InGaMg (I4mm)

InGaMg was built from InGaAl (I4mm) by replacing Al by Mg.

The DFT code relaxed the cell in r2SCAN, with the DFT code's soft PAW datasets, plane waves to 500 eV, Gaussian smearing of 0.1 eV. A copy was also relaxed with PBEsol.

Computing times, on virtual CPUs of a shared AMD EPYC server
Method | k-points | One run
r2SCAN | 12×12×12 | 63 s on 1 CPU
PBEsol | 12×12×12 | 41 s on 1 CPU
r2SCAN+SOC | 12×12×12 | 2.3 min on 1 CPU
HSE06 | 10×10×10 | 96 s on 6 CPUs
HSE03 | 10×10×10 | 73 s on 6 CPUs
One run is the wall time to compute the 3-atom cell from scratch, at fixed geometry with those k-points, plus any analysis of its bands, orbitals and charges, which differs between methods.

The plasma energy is the unscreened one, from the bands' slopes on the Fermi surface, which was sampled on a fine grid of its own, and not on the k-mesh. It is not the plasmon's energy, which is shifted by transitions between bands. Among metals that have been measured, Drude fits to optical data mostly come within 10% of such values for simple and noble metals. They are up to about 40% lower for transition metals and their compounds, and lower still for strongly correlated ones. The mean over directions is a root mean square. The product ρλ of resistivity and mean free path follows from the Fermi surface alone, which was sampled on a fine grid of its own, and not on the k-mesh. It assumes one mean free path λ for all electrons, and gives neither ρ nor λ by itself. The smaller it is, the less resistivity a thin film's or wire's surfaces add. As a guide to real films it is rough: among metals that have been measured, fits to resistivity against thickness match it for some, and are larger for most, at times tenfold. The mean over directions is a harmonic one.

data_InGaMg
_symmetry_space_group_name_H-M 'I4mm'
_symmetry_Int_Tables_number 107
_cell_length_a 3.213
_cell_length_b 3.213
_cell_length_c 12.333
_cell_angle_alpha 90
_cell_angle_beta 90
_cell_angle_gamma 90
loop_
_atom_site_label
_atom_site_fract_x
_atom_site_fract_y
_atom_site_fract_z
Mg1 0 0 0.3236
Ga1 0 0 0.6735
In1 0 0 0.0055

At 0 K, PBEsol finds an imaginary vibration in a supercell of 192 atoms, which may only come from too few k-points.

Method | Formation energy (eV/atom) | Volume per atom (Å³) | Drude plasma energy (mean over directions), in eV | Resistivity times mean free path, ρλ (mean over directions), in 10⁻¹⁶ Ω m²
r2SCAN | −0.030 | 21.22 | 9.24 | 7.96
PBEsol | −0.061 | 21.03 | 9.11 | 7.85

It has no band gap in r2SCAN, and the states at the Fermi level are mainly Ga p and In p. It has none in HSE06 or HSE03 either.